Relaxed structures: ZrPd2Si2

In ZrPd2Si2, every Zr atom was replaced by Y or Hf. Each began in the structure of ZrPd2Si2, and the atoms and the lattice relaxed within its symmetry.

ZrPd2Si2 (I4/mmm), relaxed in LDA (Quantum ESPRESSO):
{"group": "I4/mmm", "cell": {"a": 3.882, "c": 10.106}, "sites": [["Pd", "4d", 0, 0.5, 0.25], ["Si", "4e", 0, 0, 0.3886], ["Zr", "2a", 0, 0, 0]]}

YPd2Si2 (I4/mmm), held on the lattice of ZrPd2Si2, relaxed in PBEsol (VASP):
{"group": "I4/mmm", "cell": {"a": 3.906, "c": 10.197}, "sites": [["Pd", "4d", 0, 0.5, 0.25], ["Si", "4e", 0, 0, 0.3889], ["Y", "2a", 0, 0, 0]]}

YPd2Si2 (I4/mmm), held on the lattice of ZrPd2Si2, relaxed in LDA (Quantum ESPRESSO):
{"group": "I4/mmm", "cell": {"a": 3.882, "c": 10.106}, "sites": [["Pd", "4d", 0, 0.5, 0.25], ["Si", "4e", 0, 0, 0.3888], ["Y", "2a", 0, 0, 0]]}
